Relaxed structures: Fe2SbAsS2

Films of Fe2SbAsS2 with (010) faces were cut to different thicknesses. Each has the bulk's composition, and bare surfaces. Indices refer to the conventional cell of the ordered crystal (Pc). The in-plane lattice was held at the bulk's, and all atoms relaxed.

The (010) surface of Fe2SbAsS2 (Pc), 5.8 Å film, relaxed in PBE (GPAW) (doubtful):
12
Lattice="5.9176 0.0025 0 -2.2396 5.473 0 0 0 17.4369" pbc="T T F"
Sb 3.762 3.439 6.35
S 1.666 0.83 6.546
Fe 3.613 1.117 7.431
Fe 0.007 4.399 7.456
As -0.095 1.994 7.93
S 2.08 4.648 8.051
S -0.878 4.647 9.386
As 2.864 1.995 9.507
Fe 0.654 1.115 10.006
Fe 2.966 4.4 9.98
S 4.625 0.831 10.891
Sb 0.804 3.437 11.087

The (010) surface of Fe2SbAsS2 (Pc), 11.6 Å film, relaxed in PBE (GPAW) (doubtful):
24
Lattice="5.9176 0.0025 0 -2.2396 5.473 0 0 0 23.2426" pbc="T T F"
Sb 3.788 3.428 6.32
S 1.641 0.859 6.546
Fe 3.614 1.111 7.406
Fe -0.014 4.426 7.446
As -0.088 1.985 7.97
S 2.096 4.641 8.017
S -0.905 4.674 9.342
As 2.919 1.941 9.423
Fe 2.982 4.339 10.042
Fe 0.728 1.115 10.204
S 4.555 0.8 10.932
Sb 0.752 3.534 10.931
S 1.596 0.799 12.311
Sb 3.711 3.535 12.311
Fe 3.686 1.116 13.038
Fe 0.023 4.338 13.2
As -0.04 1.94 13.82
S 2.053 4.676 13.901
S -0.863 4.64 15.225
As 2.871 1.986 15.272
Fe 0.656 1.11 15.837
Fe 2.945 4.427 15.797
S 4.6 0.861 16.696
Sb 0.83 3.426 16.923

The (010) surface of Fe2SbAsS2 (Pc), 17.4 Å film, relaxed in PBE (GPAW) (doubtful):
36
Lattice="5.9176 0.0025 0 -2.2396 5.473 0 0 0 29.0483" pbc="T T F"
Sb 3.786 3.432 6.314
S 1.639 0.861 6.54
Fe 3.613 1.114 7.398
Fe -0.015 4.428 7.44
As -0.088 1.986 7.965
S 2.095 4.645 8.013
S -0.905 4.676 9.337
As 2.917 1.942 9.414
Fe 2.982 4.337 10.035
Fe 0.729 1.118 10.197
S 4.557 0.799 10.924
Sb 0.752 3.533 10.926
S 1.592 0.81 12.31
Sb 3.707 3.534 12.303
Fe 3.692 1.116 13.039
Fe 0.008 4.351 13.186
As -0.027 1.929 13.848
S 2.07 4.671 13.886
As 2.932 1.93 15.201
S -0.889 4.67 15.162
Fe 2.966 4.352 15.863
Fe 0.733 1.115 16.009
S 4.551 0.812 16.739
Sb 0.748 3.532 16.745
S 1.599 0.797 18.124
Sb 3.71 3.534 18.122
Fe 3.688 1.119 18.851
Fe 0.023 4.335 19.013
As -0.041 1.941 19.635
S 2.054 4.677 19.711
S -0.864 4.644 21.035
As 2.871 1.987 21.083
Fe 2.944 4.429 21.608
Fe 0.654 1.112 21.65
S 4.597 0.863 22.509
Sb 0.827 3.431 22.734
